Crystal record: TiW2NbSi4 (Pmm2)

This crystal was derived from TiW2TaSi4 (Pmm2; itself made from TiSi by substitution) by replacing Ta by Nb.

Method
We optimised the atoms and lattice with plane-wave PBE in VASP, keeping the symmetry. For comparison we relaxed it with the machine-learned potential PET-MAD-S 1.6.

Computing times, on virtual CPUs of a shared server
Method | k-points | One run
PBE (VASP) | 13×5×8 | 3.1 min on 2 CPUs
MS2 (VASP) | 13×5×8 | 6.3 min on 2 CPUs
PET-MAD-S 1.6 | n/a | under 1 s on 1 CPU
One run is the wall time to compute the 8-atom cell from scratch, at fixed geometry with those k-points, plus any analysis of its bands, orbitals and charges, which differs between methods.

The density of states is a broadened average over interpolated bands, and can be 20% or more from the value at the Fermi level itself.

Structure
data_TiW2NbSi4
_symmetry_space_group_name_H-M 'Pmm2'
_symmetry_Int_Tables_number 25
_cell_length_a 3.017
_cell_length_b 7.783
_cell_length_c 5.202
_cell_angle_alpha 90
_cell_angle_beta 90
_cell_angle_gamma 90
loop_
_atom_site_label
_atom_site_fract_x
_atom_site_fract_y
_atom_site_fract_z
Si1 0 0.243 0.6376
Si2 0.5 0.2429 0.1296
Ti1 0 0.5 0.9689
Nb1 0.5 0.5 0.4672
W1 0.5 0 0.4671
W2 0 0 0.9683

Properties
Method | Formation energy (eV/atom) | Volume per atom (Å³) | Bulk modulus (GPa) | Density of states at E_F (states/eV per atom)
PBE | −0.240 | 15.27 | n/a | 0.46
PET-MAD-S 1.6 | −0.235 | 15.57 | 163 | n/a

It has no band gap in PBE, and the states at the Fermi level are mainly W d and Ti d.

Stability
At 0 K, PET-MAD-S 1.6 finds no imaginary vibration in a supercell of 64 atoms.